Mo3RuCN3 (P3m1)

The starting structure is that of MoN (P6_3/mmc), with 1/4 of the Mo replaced by Ru and 1/4 of the N replaced by C in one ordered arrangement.

Method
PBEsol: plane-wave DFT, gave the structure
SevenNet-l3i5: machine-learned potential, relaxed for itself

Computing times, on virtual CPUs of a shared Intel Xeon (Granite Rapids) server
Method | k-points | One run
PBEsol | 14×14×3 | 60 s on 1 CPU
r2SCAN+rVV10 | 14×14×3 | 38 s on 1 CPU
SevenNet-l3i5 | n/a | under 1 s on 1 CPU
One run is the wall time to compute the 8-atom cell from scratch, at fixed geometry with those k-points, plus any analysis of its bands, orbitals and charges, which differs between methods.

A machine-learned potential finds that this structure, once disturbed, distorts and gains at least 84 meV per atom. The density of states is a broadened average over interpolated bands, and can be 20% or more from the value at the Fermi level itself. The formation energy's elemental references include diamond-cubic C.

Structure
The crystal is trigonal (P3m1). Its primitive cell in fractional coordinates:
a, b, c = 2.849, 2.849, 11.279 Å; α, β, γ = 90°, 90°, 120°
C 0.3333 0.6667 0.3713
N 0.6667 0.3333 0.6296
N 0.6667 0.3333 0.8682
N 0.3333 0.6667 0.1139
Mo 0 0 0.7513
Mo 0 0 0.5006
Mo 0 0 0.0052
Ru 0 0 0.2598

Properties
Formation energy (eV/atom): PBEsol gives −0.223, SevenNet-l3i5 gives −0.115
Volume per atom (Å³): PBEsol gives 9.91, SevenNet-l3i5 gives 10.48
Density of states at E_F (states/eV per atom): PBEsol gives 0.63

It has no band gap in PBEsol, and the states at the Fermi level are mainly Mo d and Ru d.

Stability
At 0 K, SevenNet-l3i5 finds it unstable, with imaginary vibration at the zone centre (down to 83i cm⁻¹).